Relaxed structures: HfNbMnCo

One point defect at a time was put into HfNbMnCo: Mn vacancy; Mn-on-Co antisite. The perfect cell has 32 atoms. Its lattice was held, and the atoms relaxed.

A neutral Mn vacancy in HfNbMnCo (F-43m), 32-atom cell, spin-polarized, relaxed in PBEsol (our DFT code):
{"group": "F-43m", "cell": {"a": 12.286}, "sites": [["Co", "4a", 0, 0, 0], ["Co", "4b", 0, 0, 0.5], ["Co", "24g", 0.0035, 0.25, 0.25], ["Hf", "16e", 0.1257, 0.1257, 0.1257], ["Hf", "16e", 0.1304, 0.1304, 0.6304], ["Mn", "4c", 0.25, 0.25, 0.25], ["Mn", "24f", 0, 0, 0.2508], ["Nb", "16e", 0.1229, 0.1229, 0.3771], ["Nb", "16e", 0.1241, 0.1241, 0.8759]]}

A neutral Mn vacancy in HfNbMnCo (F-43m), 32-atom cell, spin-polarized, relaxed in r2SCAN (VASP):
{"group": "F-43m", "cell": {"a": 12.404}, "sites": [["Co", "4a", 0, 0, 0], ["Co", "4b", 0, 0, 0.5], ["Co", "24g", 0.0031, 0.25, 0.25], ["Hf", "16e", 0.1254, 0.1254, 0.1254], ["Hf", "16e", 0.1295, 0.1295, 0.6295], ["Mn", "4c", 0.25, 0.25, 0.25], ["Mn", "24f", 0, 0, 0.2505], ["Nb", "16e", 0.1233, 0.1233, 0.3767], ["Nb", "16e", 0.1243, 0.1243, 0.8757]]}

A neutral Mn-on-Co antisite in HfNbMnCo (F-43m), 32-atom cell, spin-polarized, relaxed in PBEsol (our DFT code):
{"group": "F-43m", "cell": {"a": 12.286}, "sites": [["Co", "4b", 0, 0, 0.5], ["Co", "24g", 0.0002, 0.25, 0.25], ["Hf", "16e", 0.1254, 0.1254, 0.1254], ["Hf", "16e", 0.1255, 0.1255, 0.6255], ["Mn", "4a", 0, 0, 0], ["Mn", "4c", 0.25, 0.25, 0.25], ["Mn", "4d", 0.25, 0.25, 0.75], ["Mn", "24f", 0, 0, 0.2504], ["Nb", "16e", 0.1236, 0.1236, 0.8764], ["Nb", "16e", 0.1245, 0.1245, 0.3755]]}

A neutral Mn-on-Co antisite in HfNbMnCo (F-43m), 32-atom cell, spin-polarized, relaxed in r2SCAN (VASP):
{"group": "F-43m", "cell": {"a": 12.404}, "sites": [["Co", "4b", 0, 0, 0.5], ["Co", "24g", 0.0001, 0.25, 0.25], ["Hf", "16e", 0.1253, 0.1253, 0.1253], ["Hf", "16e", 0.1255, 0.1255, 0.6255], ["Mn", "4a", 0, 0, 0], ["Mn", "4c", 0.25, 0.25, 0.25], ["Mn", "4d", 0.25, 0.25, 0.75], ["Mn", "24f", 0, 0, 0.2504], ["Nb", "16e", 0.1235, 0.1235, 0.8764], ["Nb", "16e", 0.1245, 0.1245, 0.3755]]}
